Relaxed structures: NaHF2

In NaHF2, every Na atom was replaced by Li or Ag. Each began in the structure of NaHF2, and the atoms and the lattice relaxed within its symmetry.

NaHF2 (R-3m), relaxed in PBE (our DFT code):
{"group": "R-3m", "cell": {"a": 3.535, "c": 13.868}, "sites": [["F", "6c", 0, 0, 0.4173], ["H", "3b", 0, 0, 0.5], ["Na", "3a", 0, 0, 0]]}

NaHF2 (R-3m), relaxed in PBE+D4 (VASP):
{"group": "R-3m", "cell": {"a": 3.485, "c": 13.879}, "sites": [["F", "6c", 0, 0, 0.4173], ["H", "3b", 0, 0, 0.5], ["Na", "3a", 0, 0, 0]]}

AgHF2 (R-3m), relaxed in PBE (our DFT code):
{"group": "R-3m", "cell": {"a": 3.847, "c": 14.04}, "sites": [["Ag", "3a", 0, 0, 0], ["F", "6c", 0, 0, 0.4183], ["H", "3b", 0, 0, 0.5]]}

AgHF2 (R-3m), relaxed in PBE+D4 (VASP):
{"group": "R-3m", "cell": {"a": 3.779, "c": 13.999}, "sites": [["Ag", "3a", 0, 0, 0], ["F", "6c", 0, 0, 0.4181], ["H", "3b", 0, 0, 0.5]]}

AgHF2 (R-3m), relaxed in r2SCAN (our DFT code):
{"group": "R-3m", "cell": {"a": 3.71, "c": 14.067}, "sites": [["Ag", "3a", 0, 0, 0], ["F", "6c", 0, 0, 0.4193], ["H", "3b", 0, 0, 0.5]]}

AgHF2 (R-3m), held on the lattice of NaHF2, relaxed in PBE (our DFT code):
{"group": "R-3m", "cell": {"a": 3.535, "c": 13.868}, "sites": [["Ag", "3a", 0, 0, 0], ["F", "6c", 0, 0, 0.4192], ["H", "3b", 0, 0, 0.5]]}

AgHF2 (R-3m), held on the lattice of NaHF2, relaxed in r2SCAN (our DFT code):
{"group": "R-3m", "cell": {"a": 3.427, "c": 13.706}, "sites": [["Ag", "3a", 0, 0, 0], ["F", "6c", 0, 0, 0.4196], ["H", "3b", 0, 0, 0.5]]}
